Relaxed structures: Zr3S5Te

A uniaxial stress strained Zr3S5Te along [11-20]. Positive strain is tensile. Indices refer to the conventional cell of the ordered crystal (P3m1). The atoms and the rest of the lattice relaxed, so that the only stress is the imposed one.

Zr3S5Te (P3m1), relaxed in BEEF-vdW (VASP):
{"group": "P3m1", "cell": {"a": 3.738, "c": 19.375}, "sites": [["S", "1b", "1/3", "2/3", 0.0718], ["S", "1b", "1/3", "2/3", 0.7499], ["S", "1c", "2/3", "1/3", 0.2457], ["S", "1c", "2/3", "1/3", 0.6021], ["S", "1c", "2/3", "1/3", 0.9242], ["Te", "1b", "1/3", "2/3", 0.4172], ["Zr", "1a", 0, 0, 0.3149], ["Zr", "1a", 0, 0, 0.6763], ["Zr", "1a", 0, 0, 0.9979]]}

Zr3S5Te (P3m1), relaxed in LDA (CP2K):
{"group": "P3m1", "cell": {"a": 3.618, "c": 17.545}, "sites": [["S", "1b", "1/3", "2/3", 0.0794], ["S", "1b", "1/3", "2/3", 0.7591], ["S", "1c", "2/3", "1/3", 0.2361], ["S", "1c", "2/3", "1/3", 0.5949], ["S", "1c", "2/3", "1/3", 0.9155], ["Te", "1b", "1/3", "2/3", 0.4266], ["Zr", "1a", 0, 0, 0.3138], ["Zr", "1a", 0, 0, 0.6775], ["Zr", "1a", 0, 0, 0.9972]]}

Zr3S5Te (P3m1), -1.5% uniaxial strain along [11-20], relaxed in r2SCAN+D3(BJ) (our DFT code):
{"group": "Cm", "cell": {"a": 6.455, "b": 3.66, "c": 18.128, "beta": 90.35}, "sites": [["S", "2a", 0.1665, 0.5, 0.9231], ["S", "2a", 0.1667, 0.5, 0.2447], ["S", "2a", 0.3331, 0, 0.7599], ["S", "2a", 0.3332, 0, 0.0812], ["S", "2a", 0.3334, 0, 0.4029], ["Te", "2a", 0.1666, 0.5, 0.5773], ["Zr", "2a", 0.0007, 0, 0.6853], ["Zr", "2a", 0.4999, 0.5, 0.0023], ["Zr", "2a", 0.4999, 0.5, 0.3234]]}

Zr3S5Te (P3m1), -1.5% uniaxial strain along [11-20], relaxed in rVV10 (our DFT code):
{"group": "Cm", "cell": {"a": 6.507, "b": 3.689, "c": 18.129, "beta": 90.36}, "sites": [["S", "2a", 0.1665, 0.5, 0.9223], ["S", "2a", 0.1667, 0.5, 0.2431], ["S", "2a", 0.3329, 0, 0.7615], ["S", "2a", 0.3333, 0, 0.0825], ["S", "2a", 0.3335, 0, 0.4036], ["Te", "2a", 0.1665, 0.5, 0.5754], ["Zr", "2a", 0.0006, 0, 0.6861], ["Zr", "2a", 0.4999, 0.5, 0.3229], ["Zr", "2a", 0.5, 0.5, 0.0026]]}

Zr3S5Te (P3m1), -1.5% uniaxial strain along [11-20], relaxed in BEEF-vdW (VASP):
{"group": "Cm", "cell": {"a": 6.493, "b": 3.682, "c": 19.426, "beta": 90.39}, "sites": [["S", "2a", 0.1658, 0.5, 0.9277], ["S", "2a", 0.1666, 0.5, 0.2497], ["S", "2a", 0.333, 0, 0.0761], ["S", "2a", 0.3334, 0, 0.7549], ["S", "2a", 0.3337, 0, 0.3983], ["Te", "2a", 0.1668, 0.5, 0.5824], ["Zr", "2a", 0, 0, 0.3237], ["Zr", "2a", 0.0011, 0, 0.6851], ["Zr", "2a", 0.4996, 0.5, 0.0021]]}

Zr3S5Te (P3m1), -1.5% uniaxial strain along [11-20], relaxed in HSE06+D3(BJ) (our DFT code):
{"group": "Cm", "cell": {"a": 6.359, "b": 3.605, "c": 17.454, "beta": 90.37}, "sites": [["S", "2a", 0.1666, 0.5, 0.2422], ["S", "2a", 0.1666, 0.5, 0.9198], ["S", "2a", 0.3331, 0, 0.7624], ["S", "2a", 0.3332, 0, 0.4074], ["S", "2a", 0.3333, 0, 0.0846], ["Te", "2a", 0.1664, 0.5, 0.5727], ["Zr", "2a", 0, 0, 0.0023], ["Zr", "2a", 0.001, 0, 0.6842], ["Zr", "2a", 0.4997, 0.5, 0.3244]]}

Zr3S5Te (P3m1), -1.5% uniaxial strain along [11-20], relaxed in LDA (CP2K):
{"group": "Cm", "cell": {"a": 6.285, "b": 3.564, "c": 17.595, "beta": 90.29}, "sites": [["S", "2a", 0.167, 0.5, 0.9203], ["S", "2a", 0.1675, 0.5, 0.2404], ["S", "2a", 0.3322, 0, 0.7644], ["S", "2a", 0.3329, 0, 0.0849], ["S", "2a", 0.3334, 0, 0.4054], ["Te", "2a", 0.1662, 0.5, 0.5731], ["Zr", "2a", 0, 0, 0.0028], ["Zr", "2a", 0.0003, 0, 0.3224], ["Zr", "2a", 0.0005, 0, 0.6862]]}

Zr3S5Te (P3m1), +1.5% uniaxial strain along [11-20], relaxed in r2SCAN+D3(BJ) (our DFT code):
{"group": "Cm", "cell": {"a": 6.415, "b": 3.771, "c": 18.027, "beta": 90.36}, "sites": [["S", "2a", 0.1664, 0.5, 0.759], ["S", "2a", 0.1668, 0.5, 0.4022], ["S", "2a", 0.1668, 0.5, 0.0805], ["S", "2a", 0.3332, 0, 0.2454], ["S", "2a", 0.3332, 0, 0.9239], ["Te", "2a", 0.333, 0, 0.5778], ["Zr", "2a", 0, 0, 0.0023], ["Zr", "2a", 0.0008, 0, 0.6854], ["Zr", "2a", 0.4998, 0.5, 0.3235]]}

Zr3S5Te (P3m1), +1.5% uniaxial strain along [11-20], relaxed in rVV10 (our DFT code):
{"group": "Cm", "cell": {"a": 6.466, "b": 3.801, "c": 18.005, "beta": 90.36}, "sites": [["S", "2a", 0.1663, 0.5, 0.7606], ["S", "2a", 0.1668, 0.5, 0.0819], ["S", "2a", 0.1669, 0.5, 0.4031], ["S", "2a", 0.3332, 0, 0.9229], ["S", "2a", 0.3333, 0, 0.2438], ["Te", "2a", 0.3328, 0, 0.576], ["Zr", "2a", 0.0001, 0, 0.0026], ["Zr", "2a", 0.0008, 0, 0.6862], ["Zr", "2a", 0.4999, 0.5, 0.323]]}

Zr3S5Te (P3m1), +1.5% uniaxial strain along [11-20], relaxed in BEEF-vdW (VASP):
{"group": "Cm", "cell": {"a": 6.454, "b": 3.794, "c": 19.328, "beta": 90.42}, "sites": [["S", "2a", 0.1665, 0.5, 0.7537], ["S", "2a", 0.167, 0.5, 0.0755], ["S", "2a", 0.1673, 0.5, 0.3978], ["S", "2a", 0.3328, 0, 0.9285], ["S", "2a", 0.3332, 0, 0.2506], ["Te", "2a", 0.3324, 0, 0.5829], ["Zr", "2a", 0.0001, 0, 0.3239], ["Zr", "2a", 0.0008, 0, 0.685], ["Zr", "2a", 0.5, 0.5, 0.0021]]}

Zr3S5Te (P3m1), +1.5% uniaxial strain along [11-20], relaxed in HSE06+D3(BJ) (our DFT code):
{"group": "Cm", "cell": {"a": 6.319, "b": 3.715, "c": 17.363, "beta": 90.37}, "sites": [["S", "2a", 0.1665, 0.5, 0.7617], ["S", "2a", 0.1666, 0.5, 0.4066], ["S", "2a", 0.1667, 0.5, 0.0838], ["S", "2a", 0.3332, 0, 0.243], ["S", "2a", 0.3332, 0, 0.9205], ["Te", "2a", 0.333, 0, 0.5733], ["Zr", "2a", 0, 0, 0.0022], ["Zr", "2a", 0.001, 0, 0.6844], ["Zr", "2a", 0.4997, 0.5, 0.3244]]}

Zr3S5Te (P3m1), +1.5% uniaxial strain along [11-20], relaxed in LDA (CP2K):
{"group": "Cm", "cell": {"a": 6.247, "b": 3.672, "c": 17.495, "beta": 90.31}, "sites": [["S", "2a", 0.166, 0.5, 0.7632], ["S", "2a", 0.1663, 0.5, 0.0842], ["S", "2a", 0.1666, 0.5, 0.4049], ["S", "2a", 0.3335, 0, 0.921], ["S", "2a", 0.3338, 0, 0.2413], ["Te", "2a", 0.3333, 0, 0.5738], ["Zr", "2a", 0, 0, 0.0028], ["Zr", "2a", 0.0006, 0, 0.6862], ["Zr", "2a", 0.4999, 0.5, 0.3226]]}

Zr3S5Te (P3m1), +3% uniaxial strain along [11-20], relaxed in r2SCAN+D3(BJ) (our DFT code):
{"group": "Cm", "cell": {"a": 6.394, "b": 3.827, "c": 17.973, "beta": 90.73}, "sites": [["S", "2a", 0.1664, 0.5, 0.7587], ["S", "2a", 0.1667, 0.5, 0.4018], ["S", "2a", 0.167, 0.5, 0.0802], ["S", "2a", 0.3328, 0, 0.2457], ["S", "2a", 0.333, 0, 0.9242], ["Te", "2a", 0.3328, 0, 0.578], ["Zr", "2a", 0.0001, 0, 0.0024], ["Zr", "2a", 0.0018, 0, 0.6855], ["Zr", "2a", 0.4995, 0.5, 0.3235]]}

Zr3S5Te (P3m1), +3% uniaxial strain along [11-20], relaxed in rVV10 (our DFT code):
{"group": "Cm", "cell": {"a": 6.446, "b": 3.857, "c": 17.942, "beta": 90.72}, "sites": [["S", "2a", 0.1662, 0.5, 0.7602], ["S", "2a", 0.167, 0.5, 0.4028], ["S", "2a", 0.167, 0.5, 0.0816], ["S", "2a", 0.3329, 0, 0.2442], ["S", "2a", 0.333, 0, 0.9232], ["Te", "2a", 0.3324, 0, 0.5762], ["Zr", "2a", 0.0001, 0, 0.0026], ["Zr", "2a", 0.0019, 0, 0.6863], ["Zr", "2a", 0.4995, 0.5, 0.323]]}

Zr3S5Te (P3m1), +3% uniaxial strain along [11-20], relaxed in BEEF-vdW (VASP):
{"group": "Cm", "cell": {"a": 6.434, "b": 3.85, "c": 19.277, "beta": 90.79}, "sites": [["S", "2a", 0.1669, 0.5, 0.7534], ["S", "2a", 0.167, 0.5, 0.0752], ["S", "2a", 0.1672, 0.5, 0.3973], ["S", "2a", 0.3323, 0, 0.9289], ["S", "2a", 0.3324, 0, 0.2509], ["Te", "2a", 0.3324, 0, 0.5832], ["Zr", "2a", 0.0024, 0, 0.6852], ["Zr", "2a", 0.4996, 0.5, 0.3238], ["Zr", "2a", 0.4998, 0.5, 0.0022]]}

Zr3S5Te (P3m1), +3% uniaxial strain along [11-20], relaxed in HSE06+D3(BJ) (our DFT code):
{"group": "Cm", "cell": {"a": 6.299, "b": 3.77, "c": 17.31, "beta": 90.75}, "sites": [["S", "2a", 0.1663, 0.5, 0.7613], ["S", "2a", 0.1667, 0.5, 0.4063], ["S", "2a", 0.167, 0.5, 0.0835], ["S", "2a", 0.3329, 0, 0.2434], ["S", "2a", 0.3332, 0, 0.9208], ["Te", "2a", 0.3326, 0, 0.5735], ["Zr", "2a", 0.0001, 0, 0.0023], ["Zr", "2a", 0.0018, 0, 0.6845], ["Zr", "2a", 0.4994, 0.5, 0.3244]]}

Zr3S5Te (P3m1), +3% uniaxial strain along [11-20], relaxed in LDA (CP2K):
{"group": "Cm", "cell": {"a": 6.229, "b": 3.726, "c": 17.437, "beta": 90.62}, "sites": [["S", "2a", 0.165, 0.5, 0.7627], ["S", "2a", 0.1662, 0.5, 0.0839], ["S", "2a", 0.1667, 0.5, 0.4046], ["S", "2a", 0.3338, 0, 0.9213], ["S", "2a", 0.3343, 0, 0.2417], ["Te", "2a", 0.3327, 0, 0.5741], ["Zr", "2a", 0.0002, 0, 0.0028], ["Zr", "2a", 0.0013, 0, 0.6863], ["Zr", "2a", 0.4999, 0.5, 0.3226]]}

Zr3S5Te (P3m1), +3% uniaxial strain along [11-20], other dimensions held, relaxed in r2SCAN+D3(BJ) (our DFT code):
{"group": "Cm", "cell": {"a": 6.435, "b": 3.827, "c": 18.081, "beta": 90.0}, "sites": [["S", "2a", 0.1632, 0.5, 0.2421], ["S", "2a", 0.1651, 0.5, 0.9206], ["S", "2a", 0.1652, 0.5, 0.5989], ["S", "2a", 0.3355, 0, 0.0751], ["S", "2a", 0.3356, 0, 0.7535], ["Te", "2a", 0.3346, 0, 0.4212], ["Zr", "2a", 0.0001, 0, 0.3145], ["Zr", "2a", 0.0002, 0, 0.6765], ["Zr", "2a", 0.0004, 0, 0.9977]]}

Zr3S5Te (P3m1), +3% uniaxial strain along [11-20], other dimensions held, relaxed in rVV10 (our DFT code):
{"group": "Cm", "cell": {"a": 6.487, "b": 3.857, "c": 18.07, "beta": 90.0}, "sites": [["S", "2a", 0.1635, 0.5, 0.2407], ["S", "2a", 0.1642, 0.5, 0.9193], ["S", "2a", 0.1659, 0.5, 0.5979], ["S", "2a", 0.3345, 0, 0.0761], ["S", "2a", 0.3362, 0, 0.755], ["Te", "2a", 0.3347, 0, 0.423], ["Zr", "2a", 0.0007, 0, 0.6768], ["Zr", "2a", 0.0008, 0, 0.3138], ["Zr", "2a", 0.4995, 0.5, 0.9975]]}

Zr3S5Te (P3m1), +3% uniaxial strain along [11-20], other dimensions held, relaxed in BEEF-vdW (VASP):
{"group": "Cm", "cell": {"a": 6.474, "b": 3.85, "c": 19.369, "beta": 90.0}, "sites": [["S", "2a", 0.1592, 0.5, 0.2469], ["S", "2a", 0.1642, 0.5, 0.6037], ["S", "2a", 0.1702, 0.5, 0.9254], ["S", "2a", 0.3345, 0, 0.7489], ["S", "2a", 0.3404, 0, 0.0705], ["Te", "2a", 0.3304, 0, 0.4157], ["Zr", "2a", 0.0055, 0, 0.9978], ["Zr", "2a", 0.4965, 0.5, 0.3145], ["Zr", "2a", 0.4991, 0.5, 0.6766]]}

Zr3S5Te (P3m1), +3% uniaxial strain along [11-20], other dimensions held, relaxed in HSE06+D3(BJ) (our DFT code):
{"group": "Cm", "cell": {"a": 6.34, "b": 3.77, "c": 17.408, "beta": 90.0}, "sites": [["S", "2a", 0.1636, 0.5, 0.2394], ["S", "2a", 0.1639, 0.5, 0.9173], ["S", "2a", 0.1657, 0.5, 0.5943], ["S", "2a", 0.3346, 0, 0.0786], ["S", "2a", 0.3364, 0, 0.7558], ["Te", "2a", 0.3351, 0, 0.4258], ["Zr", "2a", 0.0007, 0, 0.3155], ["Zr", "2a", 0.0008, 0, 0.6754], ["Zr", "2a", 0.4993, 0.5, 0.9978]]}

Zr3S5Te (P3m1), +3% uniaxial strain along [11-20], other dimensions held, relaxed in LDA (CP2K):
{"group": "Cm", "cell": {"a": 6.266, "b": 3.726, "c": 17.546, "beta": 90.0}, "sites": [["S", "2a", 0.1633, 0.5, 0.9169], ["S", "2a", 0.1634, 0.5, 0.2381], ["S", "2a", 0.1656, 0.5, 0.5961], ["S", "2a", 0.3346, 0, 0.078], ["S", "2a", 0.3368, 0, 0.7575], ["Te", "2a", 0.3353, 0, 0.425], ["Zr", "2a", 0.0009, 0, 0.6773], ["Zr", "2a", 0.001, 0, 0.3137], ["Zr", "2a", 0.4991, 0.5, 0.9973]]}
